Relaxed structures: YClBr2

Biaxial strain was applied to YClBr2 in the (001) plane. Positive strain is tensile. Indices refer to the conventional cell of the ordered crystal (C2/m). The atoms and the rest of the lattice relaxed, so that the only stress is the imposed one.

YClBr2 (C2/m), relaxed in HSE06+D3 (VASP):
{"group": "C2/m", "cell": {"a": 7.156, "b": 12.046, "c": 6.941, "beta": 109.25}, "sites": [["Br", "8j", 0.2445, 0.1761, 0.759], ["Cl", "4i", 0.2002, 0, 0.2262], ["Y", "4g", 0, 0.1646, 0]]}

YClBr2 (C2/m), relaxed in LDA (our DFT code):
{"group": "C2/m", "cell": {"a": 7.024, "b": 11.658, "c": 6.512, "beta": 110.1}, "sites": [["Br", "8j", 0.2426, 0.1709, 0.7459], ["Cl", "4i", 0.2056, 0, 0.2437], ["Y", "4g", 0, 0.166, 0]]}

YClBr2 (C2/m), +0.75% biaxial strain in the (001) plane, relaxed in HSE06+D3 (VASP):
{"group": "C2/m", "cell": {"a": 7.21, "b": 12.136, "c": 6.93, "beta": 109.44}, "sites": [["Br", "8j", 0.2436, 0.1773, 0.7595], ["Cl", "4i", 0.1975, 0, 0.2265], ["Y", "4g", 0, 0.1644, 0]]}

YClBr2 (C2/m), +0.75% biaxial strain in the (001) plane, relaxed in rVV10 (VASP):
{"group": "C2/m", "cell": {"a": 7.193, "b": 12.049, "c": 6.647, "beta": 110.6}, "sites": [["Br", "8j", 0.2442, 0.1704, 0.7472], ["Cl", "4i", 0.2102, 0, 0.2424], ["Y", "4g", 0, 0.1648, 0]]}

YClBr2 (C2/m), +0.75% biaxial strain in the (001) plane, relaxed in r2SCAN+D3(BJ) (our DFT code):
{"group": "C2/m", "cell": {"a": 7.184, "b": 12.045, "c": 6.736, "beta": 110.12}, "sites": [["Br", "8j", 0.2432, 0.1738, 0.7526], ["Cl", "4i", 0.2036, 0, 0.2356], ["Y", "4g", 0, 0.1649, 0]]}

YClBr2 (C2/m), +0.75% biaxial strain in the (001) plane, relaxed in LDA (our DFT code):
{"group": "C2/m", "cell": {"a": 7.076, "b": 11.745, "c": 6.499, "beta": 110.29}, "sites": [["Br", "8j", 0.2417, 0.1723, 0.7465], ["Cl", "4i", 0.202, 0, 0.2447], ["Y", "4g", 0, 0.1658, 0]]}

YClBr2 (C2/m), +1.5% biaxial strain in the (001) plane, relaxed in HSE06+D3 (VASP):
{"group": "C2/m", "cell": {"a": 7.263, "b": 12.227, "c": 6.915, "beta": 109.61}, "sites": [["Br", "8j", 0.2428, 0.1784, 0.7601], ["Cl", "4i", 0.1943, 0, 0.2271], ["Y", "4g", 0, 0.1643, 0]]}

YClBr2 (C2/m), +1.5% biaxial strain in the (001) plane, relaxed in rVV10 (VASP):
{"group": "C2/m", "cell": {"a": 7.247, "b": 12.139, "c": 6.629, "beta": 110.78}, "sites": [["Br", "8j", 0.2437, 0.1714, 0.7479], ["Cl", "4i", 0.207, 0, 0.2433], ["Y", "4g", 0, 0.1646, 0]]}

YClBr2 (C2/m), +1.5% biaxial strain in the (001) plane, relaxed in r2SCAN+D3(BJ) (our DFT code):
{"group": "C2/m", "cell": {"a": 7.238, "b": 12.135, "c": 6.722, "beta": 110.29}, "sites": [["Br", "8j", 0.2425, 0.175, 0.7532], ["Cl", "4i", 0.2005, 0, 0.2363], ["Y", "4g", 0, 0.1647, 0]]}

YClBr2 (C2/m), +1.5% biaxial strain in the (001) plane, relaxed in LDA (our DFT code):
{"group": "C2/m", "cell": {"a": 7.129, "b": 11.833, "c": 6.486, "beta": 110.47}, "sites": [["Br", "8j", 0.2408, 0.1736, 0.747], ["Cl", "4i", 0.1984, 0, 0.2456], ["Y", "4g", 0, 0.1655, 0]]}

YClBr2 (C2/m), +2.25% biaxial strain in the (001) plane, relaxed in HSE06+D3 (VASP):
{"group": "C2/m", "cell": {"a": 7.317, "b": 12.317, "c": 6.907, "beta": 109.82}, "sites": [["Br", "8j", 0.2417, 0.1797, 0.7606], ["Cl", "4i", 0.1915, 0, 0.2275], ["Y", "4g", 0, 0.1641, 0]]}

YClBr2 (C2/m), +2.25% biaxial strain in the (001) plane, relaxed in rVV10 (VASP):
{"group": "C2/m", "cell": {"a": 7.3, "b": 12.228, "c": 6.614, "beta": 110.97}, "sites": [["Br", "8j", 0.2428, 0.1725, 0.7485], ["Cl", "4i", 0.204, 0, 0.244], ["Y", "4g", 0, 0.1645, 0]]}

YClBr2 (C2/m), +2.25% biaxial strain in the (001) plane, relaxed in r2SCAN+D3(BJ) (our DFT code):
{"group": "C2/m", "cell": {"a": 7.291, "b": 12.224, "c": 6.712, "beta": 110.46}, "sites": [["Br", "8j", 0.2416, 0.1762, 0.7538], ["Cl", "4i", 0.1974, 0, 0.2367], ["Y", "4g", 0, 0.1645, 0]]}

YClBr2 (C2/m), +2.25% biaxial strain in the (001) plane, relaxed in LDA (our DFT code):
{"group": "C2/m", "cell": {"a": 7.182, "b": 11.92, "c": 6.473, "beta": 110.64}, "sites": [["Br", "8j", 0.2399, 0.175, 0.7475], ["Cl", "4i", 0.1947, 0, 0.2466], ["Y", "4g", 0, 0.1653, 0]]}

YClBr2 (C2/m), +2.25% biaxial strain in the (001) plane, other dimensions held, relaxed in HSE06+D3 (VASP):
{"group": "C2/m", "cell": {"a": 7.317, "b": 12.317, "c": 6.959, "beta": 109.64}, "sites": [["Br", "8j", 0.2419, 0.18, 0.762], ["Cl", "4i", 0.1908, 0, 0.2255], ["Y", "4g", 0, 0.1641, 0]]}

YClBr2 (C2/m), +2.25% biaxial strain in the (001) plane, other dimensions held, relaxed in rVV10 (VASP):
{"group": "C2/m", "cell": {"a": 7.3, "b": 12.228, "c": 6.68, "beta": 110.77}, "sites": [["Br", "8j", 0.2421, 0.1734, 0.7494], ["Cl", "4i", 0.2027, 0, 0.2414], ["Y", "4g", 0, 0.1645, 0]]}

YClBr2 (C2/m), +2.25% biaxial strain in the (001) plane, other dimensions held, relaxed in r2SCAN+D3(BJ) (our DFT code):
{"group": "C2/m", "cell": {"a": 7.291, "b": 12.224, "c": 6.764, "beta": 110.37}, "sites": [["Br", "8j", 0.2411, 0.1768, 0.7547], ["Cl", "4i", 0.1969, 0, 0.2348], ["Y", "4g", 0, 0.1646, 0]]}

YClBr2 (C2/m), +2.25% biaxial strain in the (001) plane, other dimensions held, relaxed in LDA (our DFT code):
{"group": "C2/m", "cell": {"a": 7.182, "b": 11.92, "c": 6.53, "beta": 110.53}, "sites": [["Br", "8j", 0.2389, 0.176, 0.7482], ["Cl", "4i", 0.1937, 0, 0.2445], ["Y", "4g", 0, 0.1654, 0]]}
